Relaxed structures: BaFe2P2

Films of BaFe2P2 with (101) faces were cut to different thicknesses. Each has the bulk's composition, and bare surfaces. The in-plane lattice was held at the bulk's, and all atoms relaxed.

The (101) surface of BaFe2P2 (I4/mmm), 3.6 Å film, relaxed in PBEsol (GPAW) (doubtful):
5
Lattice="3.7876 0 0 -1.8938 6.3561 0 0 0 15.4507" pbc="T T F"
P 1.894 1.271 6.494
Fe 0 2.201 6.917
Ba 1.894 5.231 7.725
Fe 1.894 1.904 8.534
P 0 2.834 8.957

The (101) surface of BaFe2P2 (I4/mmm), 7.2 Å film, relaxed in PBEsol (GPAW) (doubtful):
10
Lattice="3.7876 0 0 -1.8938 6.3561 0 0 0 19.0606" pbc="T T F"
P 1.894 1.497 6.508
Fe 0 2.382 6.973
Ba 1.894 5.311 7.531
Fe 1.894 1.83 8.669
P 0 2.89 9.066
P 1.894 0.089 9.995
Fe 0 1.15 10.391
Ba 1.894 4.024 11.53
Fe 1.894 0.597 12.087
P 0 1.483 12.553

The (101) surface of BaFe2P2 (I4/mmm), 10.8 Å film, relaxed in PBEsol (GPAW) (doubtful):
15
Lattice="3.7876 0 0 -1.8938 6.3561 0 0 0 22.6704" pbc="T T F"
P 1.894 1.393 6.491
Fe 0 2.295 6.931
Ba 1.894 5.308 7.586
Fe 1.894 1.802 8.643
P 0 2.871 8.996
P 1.894 0.173 10.094
Fe 0 1.219 10.433
Ba 1.894 4.105 11.335
Fe 1.894 0.636 12.237
P 0 1.681 12.576
P 0 5.339 13.674
Fe 0 0.052 14.027
Ba 1.894 2.902 15.084
Fe 0 5.915 15.739
P 0 0.461 16.179
